Relaxed structures: Sc2AlInN4

The Sc and In atoms of Sc2AlInN4 were arranged in different patterns on the sites that they share. All patterns used one cell of 16 atoms with 6 of these sites, and the atoms and the lattice relaxed.

Sc2AlInN4 (Cmmm), relaxed in PBEsol (VASP):
{"group": "Cmmm", "cell": {"a": 6.266, "b": 8.902, "c": 3.114}, "sites": [["Al", "2d", 0, 0, 0.5], ["In", "2c", 0, 0.5, 0.5], ["N", "4g", 0.225, 0, 0], ["N", "4j", 0, 0.2409, 0.5], ["Sc", "4e", 0.25, 0.25, 0]]}

Sc2AlInN4 (Imma), Imma order with 46% unlike pairs, relaxed in PBEsol (VASP):
{"group": "Imma", "cell": {"a": 6.262, "b": 6.287, "c": 8.85}, "sites": [["Al", "4c", 0.25, 0.25, 0.25], ["In", "4b", 0, 0, 0.5], ["N", "8h", 0, 0.0117, 0.246], ["N", "8i", 0.2418, 0.25, 0.008], ["Sc", "4a", 0, 0, 0], ["Sc", "4d", 0.25, 0.25, 0.75]]}
